Relaxed structures: HfN

Films of HfN with (110) faces were cut to different thicknesses. Each has the bulk's composition, and bare surfaces. The in-plane lattice was held at the bulk's, and all atoms relaxed.

The (110) surface of HfN (Fm-3m), 4.8 Å film, relaxed in PBE (VASP):
6
Lattice="3.2063 0 0 0 4.5344 0 0 0 16.2165" pbc="T T F"
Hf 1.603 0 6.583
N 1.603 2.267 6.577
N 0 0 8.108
Hf 0 2.267 8.108
Hf 1.603 0 9.634
N 1.603 2.267 9.639

The (110) surface of HfN (Fm-3m), 9.6 Å film, relaxed in PBE (VASP):
12
Lattice="3.2063 0 0 0 4.5344 0 0 0 21.0411" pbc="T T F"
Hf 1.603 0 6.585
N 1.603 2.267 6.594
Hf 0 2.267 8.02
N 0 0 8.084
Hf 1.603 0 9.687
N 1.603 2.267 9.725
N 0 0 11.316
Hf 0 2.267 11.355
Hf 1.603 0 13.021
N 1.603 2.267 12.957
N 0 0 14.447
Hf 0 2.267 14.456

The (110) surface of HfN (Fm-3m), 14.5 Å film, relaxed in PBE (VASP):
18
Lattice="3.2063 0 0 0 4.5344 0 0 0 25.8658" pbc="T T F"
Hf 1.603 0 6.594
N 1.603 2.267 6.611
Hf 0 2.267 8.028
N 0 0 8.074
Hf 1.603 0 9.698
N 1.603 2.267 9.737
N 0 0 11.325
Hf 0 2.267 11.354
Hf 1.603 0 12.933
N 1.603 2.267 12.933
N 0 0 14.541
Hf 0 2.267 14.512
N 1.603 2.267 16.129
Hf 1.603 0 16.168
N 0 0 17.791
Hf 0 2.267 17.837
Hf 1.603 0 19.272
N 1.603 2.267 19.255

The (110) surface of HfN (Fm-3m), 19.3 Å film, relaxed in PBE (VASP):
24
Lattice="3.2063 0 0 0 4.5344 0 0 0 30.6905" pbc="T T F"
Hf 1.603 0 6.598
N 1.603 2.267 6.613
Hf 0 2.267 8.035
N 0 0 8.085
Hf 1.603 0 9.7
N 1.603 2.267 9.743
N 0 0 11.331
Hf 0 2.267 11.356
Hf 1.603 0 12.943
N 1.603 2.267 12.928
N 0 0 14.548
Hf 0 2.267 14.521
N 1.603 2.267 16.142
Hf 1.603 0 16.169
Hf 0 2.267 17.747
N 0 0 17.762
Hf 1.603 0 19.334
N 1.603 2.267 19.36
N 0 0 20.947
Hf 0 2.267 20.991
N 1.603 2.267 22.605
Hf 1.603 0 22.656
N 0 0 24.078
Hf 0 2.267 24.092
